Relaxed structures: Zr5Sn4

The amount of Pb in Zr5Sn4 was varied, by putting it in place of one Sn atom (8-fold site) in cells of 36 and 18 atoms. In each cell the atoms and the lattice relaxed.

Zr5Sn4 (P63/mcm), relaxed in LDA (CP2K):
{"group": "P6_3/mcm", "cell": {"a": 8.658, "c": 5.855}, "sites": [["Sn", "2b", 0, 0, 0], ["Sn", "6g", 0, 0.3865, 0.75], ["Zr", "4d", "1/3", "2/3", 0], ["Zr", "6g", 0, 0.2799, 0.25]]}

Pb substituting for Sn (8-fold site) in Zr5Sn4 (P63/mcm), 6.25% Pb, relaxed in r2SCAN (our DFT code):
{"group": "P-31m", "cell": {"a": 8.822, "c": 11.965}, "sites": [["Pb", "1a", 0, 0, 0], ["Sn", "1b", 0, 0, 0.5], ["Sn", "2e", 0, 0, 0.2517], ["Sn", "6k", 0, 0.3867, 0.8754], ["Sn", "6k", 0, 0.3875, 0.3754], ["Zr", "2c", "1/3", "2/3", 0], ["Zr", "2d", "1/3", "2/3", 0.5], ["Zr", "4h", "1/3", "2/3", 0.2501], ["Zr", "6k", 0, 0.2797, 0.6248], ["Zr", "6k", 0, 0.281, 0.1271]]}

Pb substituting for Sn (8-fold site) in Zr5Sn4 (P63/mcm), 6.25% Pb, relaxed in PBEsol (our DFT code):
{"group": "P-31m", "cell": {"a": 8.733, "c": 11.838}, "sites": [["Pb", "1a", 0, 0, 0], ["Sn", "1b", 0, 0, 0.5], ["Sn", "2e", 0, 0, 0.2516], ["Sn", "6k", 0, 0.3851, 0.8754], ["Sn", "6k", 0, 0.386, 0.3755], ["Zr", "2c", "1/3", "2/3", 0], ["Zr", "2d", "1/3", "2/3", 0.5], ["Zr", "4h", "1/3", "2/3", 0.2501], ["Zr", "6k", 0, 0.2809, 0.6249], ["Zr", "6k", 0, 0.2824, 0.1271]]}

Pb substituting for Sn (8-fold site) in Zr5Sn4 (P63/mcm), 6.25% Pb, relaxed in HSE06 (our DFT code):
{"group": "P-31m", "cell": {"a": 8.788, "c": 11.925}, "sites": [["Pb", "1a", 0, 0, 0], ["Sn", "1b", 0, 0, 0.5], ["Sn", "2e", 0, 0, 0.2516], ["Sn", "6k", 0, 0.387, 0.8754], ["Sn", "6k", 0, 0.3878, 0.3754], ["Zr", "2c", "1/3", "2/3", 0], ["Zr", "2d", "1/3", "2/3", 0.5], ["Zr", "4h", "1/3", "2/3", 0.2501], ["Zr", "6k", 0, 0.2794, 0.6248], ["Zr", "6k", 0, 0.2808, 0.1271]]}

Pb substituting for Sn (8-fold site) in Zr5Sn4 (P63/mcm), 6.25% Pb, relaxed in LDA (CP2K):
{"group": "P-31m", "cell": {"a": 8.664, "c": 11.726}, "sites": [["Pb", "1a", 0, 0, 0], ["Sn", "1b", 0, 0, 0.5], ["Sn", "2e", 0, 0, 0.2513], ["Sn", "6k", 0, 0.3858, 0.8753], ["Sn", "6k", 0, 0.3865, 0.3754], ["Zr", "2c", "1/3", "2/3", 0], ["Zr", "2d", "1/3", "2/3", 0.5], ["Zr", "4h", "1/3", "2/3", 0.2501], ["Zr", "6k", 0, 0.2801, 0.6249], ["Zr", "6k", 0, 0.2814, 0.1267]]}

Pb substituting for Sn (8-fold site) in Zr5Sn4 (P63/mcm), 12.5% Pb, relaxed in r2SCAN (our DFT code):
{"group": "P-31m", "cell": {"a": 8.829, "c": 5.992}, "sites": [["Pb", "1a", 0, 0, 0], ["Sn", "1b", 0, 0, 0.5], ["Sn", "6k", 0, 0.3868, 0.2485], ["Zr", "2c", "1/3", "2/3", 0], ["Zr", "2d", "1/3", "2/3", 0.5], ["Zr", "6k", 0, 0.2814, 0.7462]]}

Pb substituting for Sn (8-fold site) in Zr5Sn4 (P63/mcm), 12.5% Pb, relaxed in PBEsol (our DFT code):
{"group": "P-31m", "cell": {"a": 8.741, "c": 5.928}, "sites": [["Pb", "1a", 0, 0, 0], ["Sn", "1b", 0, 0, 0.5], ["Sn", "6k", 0, 0.3853, 0.7518], ["Zr", "2c", "1/3", "2/3", 0], ["Zr", "2d", "1/3", "2/3", 0.5], ["Zr", "6k", 0, 0.2827, 0.2542]]}

Pb substituting for Sn (8-fold site) in Zr5Sn4 (P63/mcm), 12.5% Pb, relaxed in HSE06 (our DFT code):
{"group": "P-31m", "cell": {"a": 8.795, "c": 5.972}, "sites": [["Pb", "1a", 0, 0, 0], ["Sn", "1b", 0, 0, 0.5], ["Sn", "6k", 0, 0.3871, 0.7515], ["Zr", "2c", "1/3", "2/3", 0], ["Zr", "2d", "1/3", "2/3", 0.5], ["Zr", "6k", 0, 0.2811, 0.2538]]}

Pb substituting for Sn (8-fold site) in Zr5Sn4 (P63/mcm), 12.5% Pb, relaxed in LDA (CP2K):
{"group": "P-31m", "cell": {"a": 8.671, "c": 5.872}, "sites": [["Pb", "1a", 0, 0, 0], ["Sn", "1b", 0, 0, 0.5], ["Sn", "6k", 0, 0.386, 0.7514], ["Zr", "2c", "1/3", "2/3", 0], ["Zr", "2d", "1/3", "2/3", 0.5], ["Zr", "6k", 0, 0.2816, 0.2533]]}
